Relaxed structures: Au2S

In Au2S, every Au atom was replaced by Ag or Hg. Each began in the structure of Au2S, and the atoms and the lattice relaxed within its symmetry.

Au2S (Pn-3m), relaxed in optB88-vdW (VASP):
{"group": "Pn-3m", "origin": 2, "cell": {"a": 5.318}, "sites": [["Au", "4c", 0, 0, 0.5], ["S", "2a", 0.25, 0.25, 0.25]]}

Au2S (Pn-3m), relaxed in LAK (VASP):
{"group": "Pn-3m", "origin": 2, "cell": {"a": 5.354}, "sites": [["Au", "4c", 0, 0, 0.5], ["S", "2a", 0.25, 0.25, 0.25]]}

Au2S (Pn-3m), relaxed in PBE (SIESTA):
{"group": "Pn-3m", "origin": 2, "cell": {"a": 5.335}, "sites": [["Au", "4c", 0, 0, 0.5], ["S", "2a", 0.25, 0.25, 0.25]]}

Ag2S (Pn-3m), relaxed in optB88-vdW (VASP):
{"group": "Pn-3m", "origin": 2, "cell": {"a": 5.417}, "sites": [["Ag", "4c", 0, 0, 0.5], ["S", "2a", 0.25, 0.25, 0.25]]}

Ag2S (Pn-3m), relaxed in LAK (VASP):
{"group": "Pn-3m", "origin": 2, "cell": {"a": 5.507}, "sites": [["Ag", "4c", 0, 0, 0.5], ["S", "2a", 0.25, 0.25, 0.25]]}

Ag2S (Pn-3m), relaxed in PBE (SIESTA):
{"group": "Pn-3m", "origin": 2, "cell": {"a": 5.485}, "sites": [["Ag", "4c", 0, 0, 0.5], ["S", "2a", 0.25, 0.25, 0.25]]}

Hg2S (Pn-3m), unstable to distortion according to a learned potential, relaxed in optB88-vdW (VASP):
{"group": "Pn-3m", "origin": 2, "cell": {"a": 6.122}, "sites": [["Hg", "4c", 0, 0, 0.5], ["S", "2a", 0.25, 0.25, 0.25]]}

Hg2S (Pn-3m), unstable to distortion according to a learned potential, relaxed in LAK (VASP):
{"group": "Pn-3m", "origin": 2, "cell": {"a": 6.182}, "sites": [["Hg", "4c", 0, 0, 0.5], ["S", "2a", 0.25, 0.25, 0.25]]}

Hg2S (Pn-3m), unstable to distortion according to a learned potential, relaxed in PBE (SIESTA):
{"group": "Pn-3m", "origin": 2, "cell": {"a": 6.104}, "sites": [["Hg", "4c", 0, 0, 0.5], ["S", "2a", 0.25, 0.25, 0.25]]}
